Relaxed structures: SnClI

In SnClI, every Cl atom was replaced by F or Br. Each began in the structure of SnClI, and the atoms and the lattice relaxed within its symmetry.

SnClI (Pnma), relaxed in rVV10 (our DFT code):
{"group": "Pnma", "cell": {"a": 8.516, "b": 4.439, "c": 10.13}, "sites": [["Cl", "4c", 0.146, 0.75, 0.0541], ["I", "4c", 0.0108, 0.75, 0.6667], ["Sn", "4c", 0.1528, 0.25, 0.8522]]}

SnClI (Pnma), relaxed in vdW-DF2 (VASP):
{"group": "Pnma", "cell": {"a": 9.031, "b": 4.565, "c": 10.644}, "sites": [["Cl", "4c", 0.1459, 0.75, 0.0517], ["I", "4c", 0.0061, 0.75, 0.6682], ["Sn", "4c", 0.1288, 0.25, 0.8484]]}

SnClI (Pnma), relaxed in LDA (CP2K):
{"group": "Pnma", "cell": {"a": 8.177, "b": 4.34, "c": 9.661}, "sites": [["Cl", "4c", 0.1447, 0.75, 0.0565], ["I", "4c", 0.0171, 0.75, 0.666], ["Sn", "4c", 0.1669, 0.25, 0.8563]]}

SnFI (Pnma), relaxed in rVV10 (our DFT code):
{"group": "Pnma", "cell": {"a": 7.548, "b": 4.24, "c": 10.137}, "sites": [["F", "4c", 0.1063, 0.75, 0.0211], ["I", "4c", 0.0479, 0.75, 0.6747], ["Sn", "4c", 0.186, 0.25, 0.915]]}

SnFI (Pnma), relaxed in r2SCAN+rVV10 (our DFT code) (doubtful: it relaxed to a cell whose proportions differ from the given one's by over 8%):
{"group": "Pnma", "cell": {"a": 8.029, "b": 4.146, "c": 9.69}, "sites": [["F", "4c", 0.096, 0.75, 0.0331], ["I", "4c", 0.0363, 0.75, 0.6811], ["Sn", "4c", 0.1585, 0.25, 0.8987]]}

SnBrI (Pnma), relaxed in rVV10 (our DFT code):
{"group": "Pnma", "cell": {"a": 8.867, "b": 4.423, "c": 10.61}, "sites": [["Br", "4c", 0.1587, 0.75, 0.0528], ["I", "4c", 0.0048, 0.25, 0.3325], ["Sn", "4c", 0.1384, 0.25, 0.8406]]}

SnBrI (Pnma), relaxed in vdW-DF2 (VASP):
{"group": "Pnma", "cell": {"a": 9.493, "b": 4.588, "c": 11.04}, "sites": [["Br", "4c", 0.1583, 0.75, 0.0508], ["I", "4c", 0.0056, 0.25, 0.3323], ["Sn", "4c", 0.1138, 0.25, 0.8382]]}

SnBrI (Pnma), relaxed in LDA (CP2K):
{"group": "Pnma", "cell": {"a": 8.55, "b": 4.292, "c": 10.287}, "sites": [["Br", "4c", 0.1589, 0.75, 0.0534], ["I", "4c", 0.0042, 0.25, 0.332], ["Sn", "4c", 0.1461, 0.25, 0.8419]]}

SnBrI (Pnma), held on the lattice of SnClI, relaxed in rVV10 (our DFT code):
{"group": "Pnma", "cell": {"a": 8.515, "b": 4.439, "c": 10.131}, "sites": [["Br", "4c", 0.1558, 0.75, 0.0558], ["I", "4c", 0.0056, 0.75, 0.6655], ["Sn", "4c", 0.165, 0.25, 0.8429]]}

SnBrI (Pnma), held on the lattice of SnClI, relaxed in r2SCAN+rVV10 (our DFT code):
{"group": "Pnma", "cell": {"a": 8.529, "b": 4.384, "c": 10.138}, "sites": [["Br", "4c", 0.1546, 0.75, 0.0546], ["I", "4c", 0.0035, 0.75, 0.6678], ["Sn", "4c", 0.1501, 0.25, 0.8419]]}
